Relaxed structures: Fe5Ni3

The amount of Zn in strained Fe5Ni3 was varied, by putting it in place of one Fe atom (site 3 of 4) in cells of 32, 16 and 8 atoms. In each cell the atoms and the lattice normal to the strained plane relaxed.

Fe5Ni3 (C222), under +2% of biaxial strain in the (001) plane ({110} on the underlying cubic axes), spin-polarized, relaxed in PBEsol (VASP):
{"group": "C222", "cell": {"a": 5.027, "b": 7.319, "c": 4.874}, "sites": [["Fe", "2a", 0, 0, 0], ["Fe", "2c", 0, 0.5, 0.5], ["Fe", "2d", 0, 0, 0.5], ["Fe", "4k", 0.25, 0.25, 0.759], ["Ni", "2b", 0, 0.5, 0], ["Ni", "4k", 0.25, 0.25, 0.2523]]}

Zn substituting for Fe (site 3 of 4) in Fe5Ni3 (C222), under +2% of biaxial strain in the (001) plane ({110} on the underlying cubic axes), 5% Zn, spin-polarized, relaxed in PBEsol (VASP):
{"group": "F222", "cell": {"a": 9.793, "b": 10.054, "c": 14.638}, "sites": [["Fe", "4b", 0, 0, 0.5], ["Fe", "4c", 0.25, 0.25, 0.25], ["Fe", "4d", 0.25, 0.25, 0.75], ["Fe", "8e", 0.2474, 0, 0.5], ["Fe", "8h", 0.25, 0.25, 0.0001], ["Fe", "8i", 0.25, 0.0017, 0.75], ["Fe", "8j", 0.0016, 0.25, 0.75], ["Fe", "16k", 0.1198, 0.1248, 0.3748], ["Fe", "16k", 0.1206, 0.1261, 0.8741], ["Ni", "8f", 0, 0.2475, 0.5], ["Ni", "8g", 0, 0, 0.2498], ["Ni", "16k", 0.1263, 0.1248, 0.625], ["Ni", "16k", 0.1274, 0.1252, 0.1254], ["Zn", "4a", 0, 0, 0]]}

Zn substituting for Fe (site 3 of 4) in Fe5Ni3 (C222), under +2% of biaxial strain in the (001) plane ({110} on the underlying cubic axes), 10% Zn, spin-polarized, relaxed in PBEsol (VASP):
{"group": "I222", "cell": {"a": 5.027, "b": 7.319, "c": 9.826}, "sites": [["Fe", "2c", 0, 0, 0.5], ["Fe", "4i", 0, 0, 0.2532], ["Fe", "4j", 0, 0.5, 0.2494], ["Fe", "8k", 0.2467, 0.248, 0.3804], ["Ni", "2b", 0, 0.5, 0.5], ["Ni", "2d", 0, 0.5, 0], ["Ni", "8k", 0.2468, 0.2504, 0.1279], ["Zn", "2a", 0, 0, 0]]}

Zn substituting for Fe (site 3 of 4) in Fe5Ni3 (C222), under +2% of biaxial strain in the (001) plane ({110} on the underlying cubic axes), 20% Zn, spin-polarized, relaxed in PBEsol (VASP):
8
Lattice="-4.4395 0.0001 0 1.5934 -4.1437 0 0 0 4.9558" pbc="T T T"
Ni -1.423 -2.072 0
Zn 0 0 0
Fe -2.22 0 1.218
Ni 0.797 -2.072 1.264
Fe -1.423 -2.072 2.478
Fe 0 0 2.478
Fe 0.797 -2.072 3.738
Ni -2.22 0 3.691
